Relaxed structures: GeSiO4

A uniaxial stress strained GeSiO4 along [100]. Positive strain is tensile. Indices refer to the conventional cell of the ordered crystal (P21). The atoms and the rest of the lattice relaxed, so that the only stress is the imposed one.

GeSiO4 (P21), +0.5% uniaxial strain along [100], relaxed in r2SCAN (VASP):
{"group": "P2_1", "cell": {"a": 4.975, "b": 8.375, "c": 5.097, "beta": 119.1}, "sites": [["Ge", "2a", 0.443, 0.0624, 0.6713], ["O", "2a", 0.1279, 0.9395, 0.578], ["O", "2a", 0.2556, 0.4962, 0.9902], ["O", "2a", 0.3576, 0.2577, 0.7054], ["O", "2a", 0.4362, 0.5577, 0.5958], ["Si", "2a", 0.2317, 0.4365, 0.6766]]}

GeSiO4 (P21), +0.5% uniaxial strain along [100], relaxed in PBEsol (VASP):
{"group": "P2_1", "cell": {"a": 5.01, "b": 8.451, "c": 5.106, "beta": 119.32}, "sites": [["Ge", "2a", 0.4359, 0.0622, 0.6712], ["O", "2a", 0.1212, 0.9415, 0.583], ["O", "2a", 0.2612, 0.497, 0.9894], ["O", "2a", 0.3576, 0.2573, 0.7047], ["O", "2a", 0.4479, 0.5555, 0.5987], ["Si", "2a", 0.2382, 0.4366, 0.6754]]}

GeSiO4 (P21), +1% uniaxial strain along [100], relaxed in r2SCAN (VASP):
{"group": "P2_1", "cell": {"a": 5.0, "b": 8.403, "c": 5.098, "beta": 119.28}, "sites": [["Ge", "2a", 0.4389, 0.0623, 0.6711], ["O", "2a", 0.1236, 0.9412, 0.5799], ["O", "2a", 0.2603, 0.4965, 0.9894], ["O", "2a", 0.3565, 0.2576, 0.7036], ["O", "2a", 0.4415, 0.5558, 0.596], ["Si", "2a", 0.235, 0.4366, 0.6754]]}

GeSiO4 (P21), +1% uniaxial strain along [100], relaxed in PBEsol (VASP):
{"group": "P2_1", "cell": {"a": 5.035, "b": 8.468, "c": 5.108, "beta": 119.47}, "sites": [["Ge", "2a", 0.4328, 0.062, 0.6705], ["O", "2a", 0.118, 0.943, 0.5832], ["O", "2a", 0.2655, 0.4969, 0.9895], ["O", "2a", 0.3568, 0.2573, 0.7027], ["O", "2a", 0.4513, 0.5542, 0.5989], ["Si", "2a", 0.2407, 0.4367, 0.6748]]}

GeSiO4 (P21), +1.5% uniaxial strain along [100], relaxed in r2SCAN (VASP):
{"group": "P2_1", "cell": {"a": 5.025, "b": 8.408, "c": 5.101, "beta": 119.43}, "sites": [["Ge", "2a", 0.437, 0.0621, 0.6703], ["O", "2a", 0.1219, 0.9421, 0.5795], ["O", "2a", 0.2635, 0.4964, 0.9894], ["O", "2a", 0.3556, 0.2576, 0.7016], ["O", "2a", 0.4426, 0.5551, 0.5954], ["Si", "2a", 0.2363, 0.4367, 0.6747]]}

GeSiO4 (P21), +1.5% uniaxial strain along [100], relaxed in PBEsol (VASP):
{"group": "P2_1", "cell": {"a": 5.06, "b": 8.479, "c": 5.111, "beta": 119.64}, "sites": [["Ge", "2a", 0.4306, 0.0619, 0.6704], ["O", "2a", 0.116, 0.944, 0.5841], ["O", "2a", 0.2686, 0.4972, 0.9886], ["O", "2a", 0.3554, 0.2572, 0.7006], ["O", "2a", 0.4532, 0.553, 0.5978], ["Si", "2a", 0.2421, 0.4368, 0.6733]]}

GeSiO4 (P21), +1.5% uniaxial strain along [100], other dimensions held, relaxed in r2SCAN (VASP):
{"group": "P2_1", "cell": {"a": 5.025, "b": 8.369, "c": 5.113, "beta": 119.33}, "sites": [["Ge", "2a", 0.4397, 0.0618, 0.6706], ["O", "2a", 0.1249, 0.9405, 0.5768], ["O", "2a", 0.2619, 0.4966, 0.9893], ["O", "2a", 0.3556, 0.2576, 0.7019], ["O", "2a", 0.4365, 0.5566, 0.5923], ["Si", "2a", 0.2335, 0.4369, 0.6747]]}

GeSiO4 (P21), +1.5% uniaxial strain along [100], other dimensions held, relaxed in PBEsol (VASP):
{"group": "P2_1", "cell": {"a": 5.06, "b": 8.443, "c": 5.123, "beta": 119.56}, "sites": [["Ge", "2a", 0.4333, 0.0616, 0.6703], ["O", "2a", 0.1189, 0.9425, 0.581], ["O", "2a", 0.2672, 0.4971, 0.9889], ["O", "2a", 0.3558, 0.2572, 0.701], ["O", "2a", 0.4472, 0.5545, 0.5952], ["Si", "2a", 0.2396, 0.437, 0.6738]]}
